Relaxed structures: ThPt4Ge12

One point defect at a time was put into ThPt4Ge12: Ge vacancy; Th interstitial. The perfect cell has 34 atoms. Its lattice was held, and the atoms relaxed.

A neutral Ge vacancy in ThPt4Ge12 (Im-3), 34-atom cell, relaxed in r2SCAN:
33
Lattice="0 0 -8.6283 -8.6283 0 0 0 8.6283 0" pbc="T T T"
Ge -8.625 3.028 -7.354
Ge -5.617 4.334 -7.388
Ge -3.032 4.329 -7.352
Ge -8.617 5.539 -7.328
Pt -6.436 2.168 -6.487
Pt -6.473 6.478 -6.473
Pt -2.137 6.527 -6.482
Pt -2.141 2.216 -6.394
Ge -7.307 0.011 -5.563
Ge -1.265 0.047 -5.584
Ge -4.293 1.249 -5.611
Ge -4.318 7.375 -5.595
Ge -7.351 2.982 -4.314
Ge -1.225 3.11 -4.314
Th -4.436 4.339 -4.314
Ge -7.393 5.599 -4.314
Ge -1.284 5.688 -4.314
Ge -7.307 0.011 -3.065
Ge -1.265 0.047 -3.044
Ge -4.293 1.249 -3.017
Ge -4.318 7.375 -3.034
Pt -2.141 2.216 -2.234
Pt -6.473 6.478 -2.155
Pt -6.436 2.168 -2.142
Pt -2.137 6.527 -2.146
Ge -8.625 3.028 -1.274
Ge -3.032 4.329 -1.277
Ge -8.617 5.539 -1.3
Ge -5.617 4.334 -1.24
Ge -5.706 1.246 0
Ge -3.128 7.087 0
Ge -5.578 7.374 0
Th -8.572 8.412 0

A neutral Ge vacancy in ThPt4Ge12 (Im-3), 34-atom cell, relaxed in PBEsol:
33
Lattice="0 0 -8.5893 -8.5893 0 0 0 8.5893 0" pbc="T T T"
Ge -8.58 3.01 -7.316
Ge -5.586 4.315 -7.348
Ge -3.005 4.309 -7.316
Ge -8.582 5.529 -7.298
Pt -6.404 2.158 -6.454
Pt -2.129 6.493 -6.454
Pt -2.137 2.182 -6.411
Pt -6.444 6.444 -6.439
Ge -1.261 0.042 -5.566
Ge -4.269 1.244 -5.593
Ge -4.298 7.328 -5.571
Ge -7.272 0.01 -5.546
Ge -7.339 2.958 -4.295
Ge -1.267 3.056 -4.295
Th -4.401 4.296 -4.295
Ge -7.361 5.57 -4.295
Ge -1.29 5.643 -4.295
Ge -7.272 0.01 -3.043
Ge -1.261 0.042 -3.024
Ge -4.269 1.244 -2.997
Ge -4.298 7.328 -3.018
Pt -2.137 2.182 -2.179
Pt -6.444 6.444 -2.151
Pt -6.404 2.158 -2.135
Pt -2.129 6.493 -2.135
Ge -8.58 3.01 -1.274
Ge -3.005 4.309 -1.274
Ge -8.582 5.529 -1.291
Ge -5.586 4.315 -1.242
Ge -5.619 1.247 0
Ge -3.108 7.141 0
Ge -5.578 7.331 0
Th -8.55 8.469 0

A neutral Th interstitial in ThPt4Ge12 (Im-3), 34-atom cell, relaxed in r2SCAN:
{"group": "Pmm2", "cell": {"a": 8.628, "b": 8.628, "c": 8.628}, "sites": [["Ge", "2e", 0.1505, 0, 0.3693], ["Ge", "2e", 0.254, 0, 0.629], ["Ge", "2f", 0.3539, 0.5, 0.1514], ["Ge", "2f", 0.3541, 0.5, 0.8632], ["Ge", "2g", 0, 0.1817, 0.1319], ["Ge", "2g", 0, 0.3561, 0.8788], ["Ge", "2h", 0.5, 0.1453, 0.3525], ["Ge", "2h", 0.5, 0.1716, 0.6448], ["Ge", "4i", 0.1504, 0.3477, 0.5182], ["Ge", "4i", 0.3542, 0.1477, 0.0112], ["Pt", "4i", 0.2493, 0.2551, 0.7645], ["Pt", "4i", 0.2506, 0.2491, 0.2625], ["Th", "1a", 0, 0, 0.855], ["Th", "1b", 0, 0.5, 0.2523], ["Th", "1d", 0.5, 0.5, 0.4825]]}

A neutral Th interstitial in ThPt4Ge12 (Im-3), 34-atom cell, relaxed in PBEsol:
{"group": "Pmm2", "cell": {"a": 8.589, "b": 8.589, "c": 8.589}, "sites": [["Ge", "2e", 0.1509, 0, 0.3672], ["Ge", "2e", 0.2553, 0, 0.6271], ["Ge", "2f", 0.3535, 0.5, 0.8617], ["Ge", "2f", 0.3535, 0.5, 0.1512], ["Ge", "2g", 0, 0.1794, 0.1308], ["Ge", "2g", 0, 0.3559, 0.8811], ["Ge", "2h", 0.5, 0.1458, 0.3535], ["Ge", "2h", 0.5, 0.1748, 0.6474], ["Ge", "4i", 0.1504, 0.3472, 0.5183], ["Ge", "4i", 0.3526, 0.148, 0.0118], ["Pt", "4i", 0.2479, 0.2544, 0.7649], ["Pt", "4i", 0.2504, 0.2506, 0.2629], ["Th", "1a", 0, 0, 0.8515], ["Th", "1b", 0, 0.5, 0.2518], ["Th", "1d", 0.5, 0.5, 0.483]]}
